Relaxed structures: SnGeN2

In SnGeN2, every N atom was replaced by P, As or Sb. Each began in the structure of SnGeN2, and the atoms and the lattice relaxed within its symmetry.

SnGeN2 (I-42d), unstable to distortion according to a learned potential, relaxed in r2SCAN (VASP):
{"group": "I-42d", "cell": {"a": 5.532, "c": 7.588}, "sites": [["Ge", "4a", 0, 0, 0], ["N", "8d", 0.1539, 0.75, 0.125], ["Sn", "4b", 0, 0, 0.5]]}

SnGeN2 (I-42d), unstable to distortion according to a learned potential, relaxed in PBE (CP2K):
{"group": "I-42d", "cell": {"a": 5.64, "c": 7.606}, "sites": [["Ge", "4a", 0, 0, 0], ["N", "8d", 0.1507, 0.75, 0.125], ["Sn", "4b", 0, 0, 0.5]]}

SnGeP2 (I-42d), unstable to distortion according to a learned potential, relaxed in PBE (CP2K):
{"group": "I-42d", "cell": {"a": 6.676, "c": 8.581}, "sites": [["Ge", "4a", 0, 0, 0], ["P", "8d", 0.1957, 0.75, 0.125], ["Sn", "4b", 0, 0, 0.5]]}
